Relaxed structures from a DFT study of Fe on Ba's site in BaTiO3 (R3m)

They can include metastable forms and reference structures, such as a clean host or a free molecule. Learned potentials proposed many of the starting structures, and made any amorphous part.

A periodic cell (Ba11FeO36Ti12, atomic moments summing to 3.9 μB), relaxed in r2SCAN:
60
Lattice="-5.6797 6.5584 -4.6628 2.8399 8.198 4.6628 5.6797 6.5584 -4.6628" pbc="T T T"
Ba 0.024 9.854 -6.98
O -2.851 9.794 -6.888
O 2.824 9.863 -6.945
O -1.445 12.298 -6.89
O 1.39 12.317 -6.857
O -0.017 14.779 -6.891
O 1.456 17.256 -6.887
Ti -0.014 13.121 -5.995
Ba -0.009 6.553 -4.65
O -2.984 6.551 -4.574
O 2.796 6.555 -4.599
O -1.435 9 -4.57
O 1.376 9.036 -4.558
O 4.239 9.063 -4.601
O -0.021 11.432 -4.564
Ba -2.845 11.482 -4.636
Ba 2.837 11.477 -4.645
O -1.45 13.957 -4.553
O 1.465 13.985 -4.565
O 4.237 13.969 -4.568
Ba 0 16.386 -4.628
O 2.854 16.425 -4.571
Ti 5.666 9.749 -3.608
Ti 0.027 9.827 -3.559
Ti 2.87 14.738 -3.555
Ba 0.094 13.068 -2.389
Ba 0.038 3.244 -2.303
O -1.428 5.753 -2.268
Ba -2.864 8.173 -2.332
Ba 2.85 8.186 -2.336
Ba 5.716 13.103 -2.318
O 1.375 5.764 -2.237
O -0.011 8.175 -2.226
O -1.456 10.694 -2.228
O 1.445 10.663 -2.234
O 4.23 10.675 -2.23
O 2.856 13.105 -2.244
O 1.379 15.593 -2.227
O 4.279 15.601 -2.236
O -2.834 13.194 -2.128
O -1.471 15.538 -2.135
Ti 0.021 6.534 -1.222
Ti -2.846 11.407 -1.196
Ti 2.896 11.467 -1.218
Ti 5.742 16.309 -1.207
Ti 0.056 16.426 -1.192
Fe -2.013 14.287 -0.61
Ba 0.004 9.837 0.01
O 1.398 2.522 0.098
O -0.026 4.911 0.079
O 1.446 7.383 0.103
O 2.851 9.822 0.107
O 1.371 12.33 0.094
O 4.27 12.315 0.088
O 7.044 12.29 0.103
O -1.467 12.427 0.089
Ti 2.852 8.191 1.093
Ti 5.751 13.149 1.066
Ti 0.051 13.054 1.192
O 1.361 9.06 2.382

A periodic cell (Ba11FeO36Ti12, charge +2, atomic moments summing to 3.8 μB), relaxed in r2SCAN:
60
Lattice="-5.6797 6.5584 -4.6628 2.8399 8.198 4.6628 5.6797 6.5584 -4.6628" pbc="T T T"
Ba 0.03 9.85 -6.951
O 2.797 9.878 -6.996
O -2.881 9.805 -6.917
O -1.445 12.291 -6.903
O 1.399 12.318 -6.872
O -0.012 14.77 -6.897
O 1.448 17.271 -6.901
Ti 0.016 13.12 -6.008
Ti -2.723 8.308 -5.808
O 2.805 6.544 -4.614
O -3.16 6.554 -4.643
Ba 0.023 6.554 -4.639
O -1.468 8.962 -4.585
O 1.381 9.022 -4.57
O 4.242 9.052 -4.619
O -0.017 11.406 -4.575
Ba -2.815 11.478 -4.623
Ba 2.861 11.467 -4.632
O 1.478 13.988 -4.579
O 4.239 13.974 -4.573
Ba 0.022 16.368 -4.629
O 2.868 16.461 -4.573
Ti 5.672 9.744 -3.62
Ti 0.125 9.849 -3.5
Ti 2.901 14.687 -3.519
Ti -2.734 4.845 -3.372
Ba 0.168 13.023 -2.456
Ba 2.872 8.188 -2.351
Ba 0.025 3.26 -2.286
O -1.456 5.759 -2.317
Ba -2.855 8.185 -2.312
O 1.42 10.63 -2.267
O 2.864 13.114 -2.268
Ba 5.706 13.091 -2.305
O 1.374 5.764 -2.236
O -0.016 8.166 -2.225
O -1.467 10.736 -2.21
O 4.218 10.673 -2.221
O 1.328 15.578 -2.214
O 4.266 15.596 -2.243
O -2.813 13.292 -2.029
O -1.565 15.462 -2.04
Ti 0.068 6.551 -1.197
Ti -2.874 11.33 -1.157
Ti 2.959 11.487 -1.169
Ti 5.75 16.251 -1.166
Fe -1.888 14.213 -0.738
Ba 0.009 9.837 0.01
O -1.567 12.587 0.033
O 1.397 2.532 0.086
O -0.032 4.913 0.066
O 1.434 7.365 0.101
O 4.208 7.411 0.147
O 2.852 9.837 0.115
O 4.228 12.3 0.065
O 7.018 12.28 0.105
O 1.313 12.361 0.053
Ti 2.816 8.221 1.064
Ti 5.79 13.141 1.106
O 1.344 9.059 2.364

A periodic cell (Ba11FeO36Ti12, charge -2), relaxed in r2SCAN:
60
Lattice="-5.6797 6.5584 -4.6628 2.8399 8.198 4.6628 5.6797 6.5584 -4.6628" pbc="T T T"
O -2.873 9.751 -6.901
O 2.88 9.781 -6.919
O -1.431 12.245 -6.886
O 1.427 12.247 -6.913
O 1.438 17.178 -6.901
O 0 14.713 -6.845
Ti -0.026 13.097 -5.931
Ti -2.964 8.167 -5.802
O -2.791 6.494 -4.587
O 2.786 6.493 -4.576
O 4.338 8.857 -4.591
O -1.384 9.001 -4.575
O 1.453 8.999 -4.596
O 0.001 11.418 -4.581
Ba 2.846 11.452 -4.649
O -1.44 13.912 -4.576
O 1.45 13.889 -4.598
O 4.271 13.91 -4.587
O 2.846 16.326 -4.574
O 1.399 18.787 -4.589
O -4.226 8.905 -4.505
Ti -0.027 9.825 -3.533
Ti 5.666 9.773 -3.504
Ti 2.77 14.739 -3.534
O -1.405 5.773 -2.251
Ba -2.844 8.162 -2.285
Ba 2.848 8.157 -2.312
O -1.419 10.63 -2.254
O 1.45 10.632 -2.274
O 4.252 10.608 -2.296
O -2.847 12.997 -2.313
Ba -0.023 13.097 -2.303
O 2.864 13.061 -2.278
Ba 5.694 13.093 -2.307
O 1.441 15.515 -2.299
O 4.341 15.555 -2.252
Ba 2.814 18.006 -2.321
O 1.402 5.773 -2.243
O 0.012 8.179 -2.249
O -1.475 15.469 -2.189
Ti -0.023 6.567 -1.186
Ti -2.86 11.514 -1.219
Ti 2.804 11.473 -1.207
Ti 5.674 16.379 -1.188
Fe 0.113 1.379 -0.853
Ba 2.812 4.891 -0.005
Ba -0.004 9.825 0.027
Ba 5.652 9.821 0.04
O 1.421 12.273 -0.01
O 4.301 12.285 0.03
Ba 2.825 14.752 -0.001
O 0.002 4.831 0.059
O 1.42 7.388 0.114
O 2.839 9.793 0.093
O -1.397 12.238 0.069
Ti 5.773 13.149 1.071
Ti -0.157 13.162 1.105
Ti 2.833 8.165 1.153
Ba 2.831 11.693 2.173
O 1.539 8.985 2.548

A periodic cell (Ba11FeO36Ti12, charge -2, atomic moments summing to 2.1 μB), relaxed in r2SCAN:
60
Lattice="-5.6797 6.5584 -4.6628 2.8399 8.198 4.6628 5.6797 6.5584 -4.6628" pbc="T T T"
Ba -0.002 9.862 -6.969
O -2.838 9.806 -6.897
O 2.842 9.809 -6.911
O -1.432 12.287 -6.894
O 1.418 12.281 -6.902
O -0.005 14.764 -6.879
O 1.437 17.218 -6.921
Ti 0.021 13.12 -5.931
Ti -2.8 8.226 -5.796
Ti 2.802 8.231 -5.808
O -2.856 6.544 -4.594
Ba 0.003 6.546 -4.627
O 2.842 6.536 -4.578
O -4.281 9.014 -4.589
O -1.413 9.002 -4.588
O 1.428 9.008 -4.598
O 4.276 9.028 -4.576
O 0.001 11.448 -4.573
Ba -2.841 11.466 -4.634
Ba 2.858 11.479 -4.631
O 1.438 13.936 -4.601
O 4.256 13.945 -4.587
Ba 0.011 16.407 -4.621
O 2.841 16.396 -4.578
O 1.4 18.862 -4.581
Ti 5.696 9.765 -3.543
Ti -0.014 9.862 -3.481
Ti 2.823 14.747 -3.493
Ba 2.856 8.193 -2.352
Ba 0 3.321 -2.316
O -1.4 5.759 -2.25
Ba -2.853 8.177 -2.307
O -1.432 10.66 -2.262
Ba 0.013 13.112 -2.311
O 2.837 13.108 -2.253
Ba 5.661 13.091 -2.309
O 1.418 15.567 -2.27
O 4.299 15.581 -2.25
O 1.403 5.764 -2.231
O 0.007 8.184 -2.239
O 1.435 10.669 -2.248
O 4.233 10.669 -2.228
O -2.842 13.146 -2.16
O -1.452 15.567 -2.194
Ti -0.021 6.545 -1.195
Ti 2.852 11.481 -1.17
Ti -2.84 11.442 -1.134
Ba -0.004 9.832 0.036
O 0.008 4.896 0.084
O 1.441 7.39 0.103
O 4.233 7.388 0.082
O 2.837 9.828 0.087
O -1.41 12.293 0.072
O 1.394 12.308 0.068
O 4.274 12.308 0.086
Ti 2.853 8.195 1.073
Ti -0.076 13.147 1.109
Ti 5.764 13.165 1.122
O 1.454 9.017 2.505
Fe 2.861 8.215 3.678

A periodic cell (Ba11FeO36Ti12, charge -1, atomic moments summing to 1.1 μB), relaxed in r2SCAN:
60
Lattice="-5.6797 6.5584 -4.6628 2.8399 8.198 4.6628 5.6797 6.5584 -4.6628" pbc="T T T"
Ba 0.035 9.847 -6.96
O 2.816 9.875 -6.967
O -2.872 9.809 -6.915
O 1.414 12.308 -6.876
O -0.014 14.791 -6.909
O 1.426 17.258 -6.907
Ti 0.07 13.097 -5.921
Ti -2.776 8.227 -5.817
Ba 0.005 6.549 -4.641
O -3.021 6.568 -4.601
O 2.784 6.56 -4.609
O -1.461 8.984 -4.609
O 1.38 9.022 -4.593
O 4.216 9.046 -4.619
Ba -2.82 11.475 -4.625
O -0.023 11.452 -4.621
Ba 2.861 11.47 -4.636
O 1.436 13.966 -4.625
O 4.24 13.977 -4.6
Ba 0.018 16.373 -4.613
O 2.843 16.431 -4.597
Ti -2.798 4.871 -3.457
Ti 2.98 4.962 -3.509
Ti 5.722 9.728 -3.521
Ti 0.089 9.789 -3.49
Ti 2.934 14.751 -3.502
Ba 0.182 13.026 -2.462
Ba 0.033 3.239 -2.272
O 4.218 5.729 -2.254
O -1.432 5.752 -2.3
O 1.378 5.768 -2.253
Ba -2.843 8.179 -2.318
O -0.009 8.22 -2.278
Ba 2.894 8.174 -2.311
O 1.416 10.623 -2.283
O 2.864 13.106 -2.282
Ba 5.727 13.119 -2.284
O 4.211 15.57 -2.291
O -1.472 10.722 -2.238
O 4.227 10.674 -2.241
O 1.349 15.582 -2.242
O -2.848 13.226 -2.122
O -1.518 15.514 -2.112
Ti 0.035 6.493 -1.169
Ti -2.839 11.425 -1.166
Ti 2.953 11.482 -1.153
Ti 5.809 16.324 -1.12
Fe -1.823 14.159 -0.76
O -0.036 4.96 0.041
Ba 0.015 9.844 0.02
O 4.202 12.291 0.046
O 1.409 2.56 0.094
O 1.439 7.388 0.098
O 4.214 7.406 0.122
O 2.845 9.836 0.103
O 1.344 12.338 0.055
O 7.012 12.262 0.098
O -1.513 12.435 0.068
Ti 2.852 8.193 1.127
O 1.325 9.071 2.35

A periodic cell (Ba11FeO36Ti12, charge -1, atomic moments summing to 4.8 μB), relaxed in r2SCAN:
60
Lattice="-5.6797 6.5584 -4.6628 2.8399 8.198 4.6628 5.6797 6.5584 -4.6628" pbc="T T T"
Ba 0.039 9.851 -6.966
O 2.82 9.874 -6.97
O -2.862 9.814 -6.913
O 1.401 12.313 -6.88
O 1.426 17.249 -6.905
Ti 0.066 13.099 -5.897
Ti -2.756 8.237 -5.821
O -2.988 6.57 -4.607
Ba 0.007 6.556 -4.631
O 2.793 6.561 -4.604
O -1.462 8.992 -4.613
O 1.377 9.032 -4.592
O 4.217 9.043 -4.614
Ba -2.824 11.477 -4.62
O -0.025 11.465 -4.605
Ba 2.853 11.474 -4.625
O 1.418 13.962 -4.609
O 4.225 13.971 -4.596
Ba 0.008 16.378 -4.609
O 2.837 16.434 -4.598
Ti 2.98 4.966 -3.507
Ti 5.706 9.719 -3.524
Ti 0.09 9.808 -3.479
Ti 2.917 14.739 -3.489
Ti -2.775 4.858 -3.443
Ba 0.104 13.064 -2.39
Ba 0.041 3.242 -2.275
O 4.218 5.732 -2.251
O -1.44 5.752 -2.3
O 1.375 5.767 -2.251
Ba -2.843 8.169 -2.32
O -0.013 8.217 -2.276
Ba 2.883 8.177 -2.312
O 1.4 10.64 -2.281
O 2.842 13.112 -2.275
Ba 5.724 13.109 -2.288
O 4.219 15.568 -2.287
O 5.662 8.231 -2.244
O -1.473 10.7 -2.244
O 4.217 10.677 -2.244
O -2.853 13.199 -2.153
O -1.509 15.539 -2.159
O 1.363 15.588 -2.248
Ti 0.041 6.497 -1.161
Ti -2.843 11.397 -1.174
Ti 2.944 11.488 -1.147
Ti 5.794 16.32 -1.121
Fe -1.999 14.28 -0.632
O -0.034 4.956 0.042
Ba 0.004 9.838 0.022
O 4.21 12.293 0.043
O 1.394 2.534 0.092
O 1.425 7.389 0.088
O 4.206 7.406 0.108
O 2.83 9.833 0.09
O 1.361 12.328 0.066
O 7.027 12.283 0.094
O -1.493 12.427 0.065
Ti 2.854 8.194 1.118
O 1.34 9.059 2.372

A periodic cell (Ba11FeO36Ti12, charge +1, atomic moments summing to 2.9 μB), relaxed in r2SCAN:
60
Lattice="-5.6797 6.5584 -4.6628 2.8399 8.198 4.6628 5.6797 6.5584 -4.6628" pbc="T T T"
Ba 0.034 9.855 -6.958
O 2.799 9.89 -6.991
O -2.879 9.809 -6.911
O -1.447 12.292 -6.901
O -0.015 14.778 -6.897
O 1.445 17.273 -6.892
O 1.397 12.319 -6.845
Ti 0.01 13.124 -6.004
Ti -2.74 8.274 -5.814
O 2.793 6.547 -4.613
O -3.114 6.571 -4.621
Ba 0.004 6.553 -4.641
O -1.472 8.966 -4.589
O 1.378 9.019 -4.568
O 4.233 9.062 -4.614
O -0.032 11.406 -4.577
Ba -2.828 11.479 -4.621
Ba 2.843 11.478 -4.628
O 1.478 14 -4.579
O 4.241 13.981 -4.574
Ba 0.018 16.366 -4.618
O 2.87 16.459 -4.576
Ti 5.673 9.746 -3.607
Ti 0.107 9.842 -3.508
Ti 2.9 14.707 -3.521
Ti -2.752 4.853 -3.404
Ba 0.187 13.019 -2.459
Ba 0.032 3.241 -2.277
O -1.457 5.756 -2.31
Ba -2.862 8.179 -2.318
Ba 2.871 8.185 -2.335
O 1.422 10.62 -2.264
O 2.872 13.115 -2.262
Ba 5.718 13.096 -2.3
O 1.368 5.765 -2.237
O -0.016 8.171 -2.23
O -1.467 10.715 -2.221
O 4.221 10.674 -2.218
O 1.344 15.592 -2.222
O 4.258 15.599 -2.245
O -2.836 13.265 -2.069
O -1.552 15.493 -2.079
Ti 0.061 6.545 -1.189
Ti -2.855 11.36 -1.165
Ti 2.952 11.483 -1.165
Ti 5.749 16.258 -1.164
Fe -1.83 14.178 -0.782
Ba 0.015 9.842 0.013
O 1.396 2.563 0.099
O -0.047 4.929 0.068
O 1.434 7.37 0.098
O 4.213 7.405 0.13
O 2.852 9.834 0.111
O 1.335 12.347 0.063
O 4.225 12.301 0.071
O 6.999 12.264 0.114
O -1.549 12.537 0.051
Ti 2.842 8.207 1.09
Ti 5.782 13.132 1.112
O 1.322 9.073 2.352

A periodic cell (Ba11FeO36Ti12, charge +1, atomic moments summing to 4.7 μB), relaxed in r2SCAN:
60
Lattice="-5.6797 6.5584 -4.6628 2.8399 8.198 4.6628 5.6797 6.5584 -4.6628" pbc="T T T"
Ba 0.039 9.851 -6.959
O 2.813 9.88 -6.986
O -2.871 9.813 -6.918
O -1.45 12.297 -6.904
O 1.385 12.324 -6.884
O -0.02 14.772 -6.895
O 1.447 17.263 -6.894
Ti 0.016 13.125 -5.986
Ti -2.732 8.262 -5.825
O -3.075 6.561 -4.636
Ba 0.006 6.557 -4.642
O 2.8 6.553 -4.601
O -1.471 8.973 -4.599
O 1.38 9.026 -4.571
O 4.238 9.051 -4.606
O -0.019 11.426 -4.575
Ba -2.828 11.478 -4.62
Ba 2.853 11.474 -4.64
O 1.464 13.977 -4.579
O 4.234 13.97 -4.574
Ba 0.016 16.376 -4.616
O 2.861 16.451 -4.577
Ti 5.673 9.75 -3.606
Ti 0.109 9.86 -3.506
Ti 2.887 14.704 -3.528
Ti -2.748 4.846 -3.421
Ba 0.13 13.054 -2.407
Ba 0.043 3.238 -2.291
O -1.45 5.75 -2.307
Ba -2.855 8.178 -2.32
Ba 2.861 8.195 -2.328
O 1.409 10.636 -2.276
O 2.855 13.112 -2.269
Ba 5.721 13.095 -2.306
O 1.371 5.761 -2.24
O -0.016 8.165 -2.232
O -1.459 10.704 -2.232
O 4.216 10.674 -2.228
O 1.361 15.587 -2.236
O 4.273 15.594 -2.244
O -2.818 13.244 -2.089
O -1.528 15.486 -2.108
Ti 0.061 6.55 -1.195
Ti -2.841 11.364 -1.175
Ti 2.951 11.491 -1.163
Ti 5.743 16.264 -1.163
Fe -2.024 14.297 -0.613
Ba 0.01 9.837 0.016
O -1.521 12.511 0.04
O 1.383 2.514 0.089
O -0.035 4.91 0.068
O 1.43 7.37 0.097
O 4.22 7.399 0.115
O 2.843 9.828 0.104
O 1.349 12.339 0.06
O 4.233 12.301 0.056
O 7.03 12.301 0.106
Ti 2.857 8.2 1.094
Ti 5.787 13.138 1.123
O 1.353 9.055 2.39

A periodic cell (Ba11FeO36Ti12, atomic moments summing to 3.8 μB), relaxed in r2SCAN:
60
Lattice="-5.6797 6.5584 -4.6628 2.8399 8.198 4.6628 5.6797 6.5584 -4.6628" pbc="T T T"
Ba -0.063 9.834 -6.988
O 2.854 9.811 -6.971
O 1.457 12.255 -6.965
O -1.386 12.28 -6.937
O 0.017 14.705 -6.946
Ti -0.076 13.139 -5.955
Ti 2.685 8.28 -5.884
Ti -3.009 8.136 -5.783
Fe 4.78 7.07 -5.011
O -4.212 8.965 -4.669
O 1.466 8.974 -4.655
O 2.863 16.425 -4.682
O 1.463 18.812 -4.681
O 2.972 6.502 -4.618
O 4.353 8.925 -4.622
O -1.378 9 -4.616
O 0.024 11.415 -4.623
Ba 2.809 11.476 -4.638
O -1.397 13.915 -4.644
O 1.471 13.935 -4.633
Ti -3.013 4.982 -3.54
Ti -0.114 9.88 -3.53
Ti 2.741 4.859 -3.446
Ti 5.663 9.917 -3.45
Ti 2.72 14.691 -3.447
O 4.315 10.612 -2.35
O -2.809 13.095 -2.352
O -1.383 5.725 -2.296
O 1.471 5.698 -2.34
O 0.036 8.133 -2.286
Ba -2.881 8.194 -2.32
Ba 2.809 8.185 -2.31
O -4.246 10.632 -2.324
O -1.366 10.617 -2.339
O 1.476 10.649 -2.289
Ba -0.024 13.082 -2.318
O 2.875 13.13 -2.341
Ba 5.648 13.103 -2.309
O 1.468 15.536 -2.346
O -1.368 15.56 -2.303
O 4.304 15.573 -2.309
O 0.02 18.017 -2.324
Ti -0.119 6.594 -1.2
Ti 2.724 11.415 -1.105
Ti -2.914 11.484 -1.061
O 0.021 4.846 0.034
Ba 2.812 4.891 0.001
O -1.363 7.338 -0.008
Ba -0.024 9.804 0.012
Ba 5.646 9.805 0.031
O 2.861 9.864 0
O -1.382 12.268 0.022
O 1.458 12.273 -0.007
O 4.314 12.311 0.033
O 0.05 14.721 0.022
Ba 2.814 14.741 0.006
O 1.474 7.38 0.061
Ti 2.827 8.056 1.181
Ba 2.807 11.461 2.336
O 1.524 8.96 2.414

A periodic cell (Ba25FeO78Ti26, atomic moments summing to 3.9 μB), relaxed in r2SCAN:
130
Lattice="-2.8399 11.4772 -4.6628 -8.5196 -1.6396 -9.3255 -5.6797 6.5584 9.3255" pbc="T T T"
O -9.909 4.12 -11.563
O -9.956 9.024 -11.52
Ti -11.365 9.84 -10.66
Ba -8.525 8.196 -9.3
O -8.523 3.266 -9.247
O -9.959 5.75 -9.231
O -11.363 8.162 -9.223
O -12.805 10.669 -9.234
O -9.898 10.685 -9.225
O -7.108 10.662 -9.231
O -14.194 13.079 -9.23
Ti -8.526 1.545 -8.274
Ti -11.353 6.562 -8.245
Ti -8.497 11.474 -8.246
Ba -8.517 4.899 -6.994
Ba -11.342 9.83 -7.007
Ba -5.649 9.841 -6.968
O -8.523 0.011 -6.897
O -9.973 2.47 -6.896
O -7.062 2.48 -6.891
O -11.359 4.889 -6.886
O -5.671 4.897 -6.897
O -12.8 7.392 -6.888
O -9.904 7.388 -6.886
O -7.11 7.384 -6.892
O -8.507 9.808 -6.897
O -12.74 12.301 -6.891
O -9.947 12.308 -6.892
Ti -11.346 3.265 -5.921
Ti -5.682 3.266 -5.918
Ti -8.489 8.204 -5.901
Ti -11.319 13.101 -5.91
Ba -8.502 1.632 -4.67
Ba -11.34 6.554 -4.656
Ba -14.188 11.466 -4.653
Ba -8.492 11.47 -4.663
O -5.662 1.621 -4.564
O -9.896 4.111 -4.564
O -7.106 4.11 -4.558
O -4.214 4.124 -4.566
O -8.51 6.531 -4.554
Ba -5.678 6.556 -4.65
O -12.755 9.033 -4.565
O -9.96 9.034 -4.561
O -7.066 9.035 -4.565
O -4.295 9.002 -4.563
O -11.355 11.454 -4.563
O -5.703 11.469 -4.591
O -9.929 13.941 -4.558
O -12.83 13.962 -4.553
O -15.656 14.055 -4.564
Ti -8.487 4.916 -3.58
Ti -11.349 9.839 -3.587
Ti -5.601 9.88 -3.614
Ti -2.83 4.868 -3.547
Ti -14.162 14.714 -3.483
Ba -11.273 3.229 -2.371
Ba -5.659 13.104 -2.355
Ba -5.646 3.264 -2.318
O -2.824 3.272 -2.25
Ba -14.188 8.162 -2.31
Ba -8.487 8.211 -2.339
Ba -2.843 8.211 -2.329
O -14.214 13.11 -2.262
Ba -11.347 13.103 -2.315
O -12.779 15.59 -2.259
O -4.217 0.836 -2.235
O -8.503 3.245 -2.227
O -9.979 5.743 -2.217
O -7.078 5.745 -2.229
O -4.276 5.749 -2.235
O -11.37 8.148 -2.238
O -5.677 8.16 -2.219
O -12.806 10.675 -2.234
O -9.922 10.662 -2.229
O -7.131 10.686 -2.223
O -4.266 10.657 -2.227
O -8.525 13.095 -2.222
O -12.815 5.699 -2.122
Ti -8.51 11.477 -1.252
Ti -2.763 1.584 -1.234
Ti -11.312 6.588 -1.204
Ti -5.665 6.559 -1.25
Ti -14.206 11.42 -1.217
Fe -13.386 4.45 -0.61
Ba -8.506 4.91 0.007
Ba -2.839 4.909 0.006
Ba -11.364 9.842 0.011
Ba -5.674 9.833 0.001
Ba -8.508 14.747 0.015
O -4.296 2.48 0.111
O -1.422 2.502 0.07
O -11.485 4.893 0.099
O -5.69 4.889 0.105
O -12.788 7.427 0.094
O -9.935 7.361 0.094
O -7.134 7.387 0.108
O -4.239 7.383 0.107
O -8.526 9.793 0.104
O -12.758 12.316 0.09
O -9.966 12.312 0.11
O -7.081 12.305 0.11
O -11.368 14.729 0.094
Ti -5.664 3.27 1.084
Ti -8.506 8.2 1.1
Ti -11.367 13.11 1.082
Ti -5.659 13.095 1.07
Ba -11.381 6.545 2.331
Ba -5.668 6.554 2.338
Ba -8.516 11.464 2.337
O -7.14 4.11 2.443
O -4.248 4.112 2.441
O -8.521 6.523 2.439
O -9.955 9.022 2.426
O -7.075 9.021 2.435
O -5.676 11.449 2.432
O -9.898 13.975 2.423
O -7.123 13.971 2.447
O -8.505 16.455 2.547
Ti -8.509 4.92 3.433
Ti -5.666 9.838 3.418
Ti -8.524 14.69 3.469
Ba -8.516 8.191 4.675
O -7.064 5.732 4.77
O -4.278 5.747 4.796
O -5.657 8.166 4.776
O -7.113 10.673 4.761
O -8.499 13.12 4.752
Ti -5.676 6.556 5.755
O -7.127 7.399 7.056

A periodic cell (Ba25FeO78Ti26, charge +2, atomic moments summing to 3.8 μB), relaxed in r2SCAN:
130
Lattice="-2.8399 11.4772 -4.6628 -8.5196 -1.6396 -9.3255 -5.6797 6.5584 9.3255" pbc="T T T"
O -9.913 4.137 -11.574
O -9.951 9.04 -11.514
Ti -11.363 9.819 -10.651
O -8.527 3.315 -9.282
Ba -8.52 8.201 -9.281
O -9.958 5.77 -9.239
O -11.361 8.177 -9.231
O -12.798 10.671 -9.242
O -9.894 10.696 -9.228
O -7.109 10.665 -9.229
O -14.178 13.077 -9.248
Ti -8.501 11.476 -8.251
Ti -8.527 1.481 -8.231
Ti -11.338 6.571 -8.249
Ba -8.512 4.913 -6.986
Ba -11.328 9.838 -7.01
Ba -5.67 9.833 -6.962
O -8.518 0.025 -6.913
O -9.965 2.479 -6.916
O -7.06 2.495 -6.894
O -11.36 4.894 -6.887
O -5.667 4.912 -6.904
O -12.812 7.405 -6.885
O -9.912 7.395 -6.89
O -7.113 7.393 -6.891
O -8.503 9.814 -6.894
O -12.729 12.294 -6.896
O -9.939 12.309 -6.888
Ti -11.325 3.267 -5.934
Ti -5.676 3.279 -5.923
Ti -8.485 8.207 -5.9
Ti -11.296 13.103 -5.908
Ba -8.485 1.635 -4.672
Ba -11.318 6.557 -4.663
Ba -8.499 11.473 -4.653
O -5.66 1.626 -4.564
O -9.886 4.112 -4.58
O -7.097 4.122 -4.563
O -4.204 4.148 -4.569
Ba -5.675 6.55 -4.646
O -12.774 9.034 -4.581
O -9.972 9.041 -4.557
O -7.072 9.047 -4.564
O -4.317 9.003 -4.568
Ba -14.178 11.463 -4.637
O -11.362 11.459 -4.562
O -5.697 11.481 -4.601
O -9.936 13.941 -4.557
O -12.877 14.011 -4.585
O -15.746 14.232 -4.623
O -8.509 6.539 -4.547
Ti -8.463 4.925 -3.584
Ti -11.34 9.853 -3.582
Ti -5.603 9.861 -3.603
Ti -2.817 4.794 -3.485
Ti -14.095 14.693 -3.363
Ba -11.175 3.185 -2.438
Ba -5.645 3.271 -2.317
O -2.825 3.318 -2.275
O -11.395 8.142 -2.252
Ba -14.196 8.162 -2.296
Ba -8.469 8.224 -2.332
Ba -2.842 8.208 -2.313
Ba -11.332 13.096 -2.309
Ba -5.668 13.103 -2.346
O -14.238 13.17 -2.33
O -12.809 15.613 -2.307
O -4.21 0.853 -2.222
O -8.482 3.245 -2.234
O -10.021 5.73 -2.204
O -7.085 5.755 -2.235
O -4.276 5.77 -2.239
O -5.676 8.175 -2.225
O -12.81 10.685 -2.24
O -9.929 10.659 -2.23
O -7.132 10.692 -2.223
O -4.255 10.662 -2.235
O -8.525 13.096 -2.22
O -12.903 5.631 -2.028
Ti -5.654 6.569 -1.253
Ti -8.506 11.485 -1.251
Ti -2.77 1.527 -1.195
Ti -11.233 6.666 -1.15
Ti -14.204 11.335 -1.158
Fe -13.23 4.379 -0.734
O -11.668 4.926 0.041
Ba -8.469 4.917 0.01
Ba -2.846 4.912 0.013
Ba -5.662 9.843 -0.003
Ba -11.351 9.857 0.027
Ba -8.494 14.733 0.009
O -4.293 2.488 0.109
O -1.412 2.514 0.064
O -5.689 4.892 0.104
O -9.967 7.327 0.08
O -7.138 7.394 0.111
O -4.237 7.394 0.099
O -12.793 7.464 0.09
O -8.531 9.788 0.108
O -12.761 12.334 0.075
O -9.967 12.319 0.106
O -7.078 12.309 0.118
O -11.378 14.739 0.078
Ti -5.656 3.277 1.083
Ti -11.369 13.114 1.073
Ti -5.643 13.1 1.063
Ti -8.426 8.247 1.157
Ba -5.645 6.56 2.326
O -7.147 4.115 2.445
O -4.247 4.119 2.442
O -8.519 6.52 2.448
Ba -11.37 6.572 2.356
O -9.957 9.028 2.42
O -7.099 9.011 2.417
Ba -8.514 11.471 2.352
O -5.681 11.454 2.432
O -9.897 14.014 2.401
O -7.118 14.038 2.45
O -8.484 16.587 2.651
Ti -5.627 9.881 3.438
Ti -8.466 4.94 3.46
Ti -8.544 14.616 3.512
Ba -8.533 8.201 4.678
O -8.477 13.199 4.724
O -7.079 5.714 4.771
O -4.29 5.755 4.839
O -5.65 8.17 4.79
O -7.113 10.682 4.755
Ti -5.699 6.58 5.727
O -7.155 7.417 7.034
